Computed properties of Zn2Ga2Te5 (P-3m1)

The starting structure is that of Ge2Sb2Te5 (P-3m1), with Ge replaced by Zn and Sb replaced by Ga.

How was it computed?
Structure relaxed by PBE+D3(BJ) in the program VASP.

Computing times, on virtual CPUs of a shared server
Method | k-points | One run
PBE+D3(BJ) (VASP) | 10×10×2 | 2.4 min on 1 CPU
One run is the wall time to compute the 9-atom cell from scratch, at fixed geometry with those k-points, plus any analysis of its bands, orbitals and charges, which differs between methods.

A machine-learned potential finds that this structure, once disturbed, distorts and gains at least 83 meV per atom. The density of states is a broadened average over interpolated bands, and can be 20% or more from the value at the Fermi level itself.

Where are the atoms?
data_Zn2Ga2Te5
_symmetry_space_group_name_H-M 'P-3m1'
_symmetry_Int_Tables_number 164
_cell_length_a 4.046
_cell_length_b 4.046
_cell_length_c 15.516
_cell_angle_alpha 90
_cell_angle_beta 90
_cell_angle_gamma 120
loop_
_atom_site_label
_atom_site_fract_x
_atom_site_fract_y
_atom_site_fract_z
Zn1 0.6667 0.3333 0.1044
Ga1 0 0 0.3255
Te1 0 0 0
Te2 0.3333 0.6667 0.2082
Te3 0.6667 0.3333 0.4188

What does the calculation predict?
Property | PBE+D3(BJ)
Formation energy (eV/atom) | −0.180
Volume per atom (Å³) | 24.45
Density of states at E_F (states/eV per atom) | 0.41

It has no band gap in PBE+D3(BJ), and the states at the Fermi level are mainly Te p.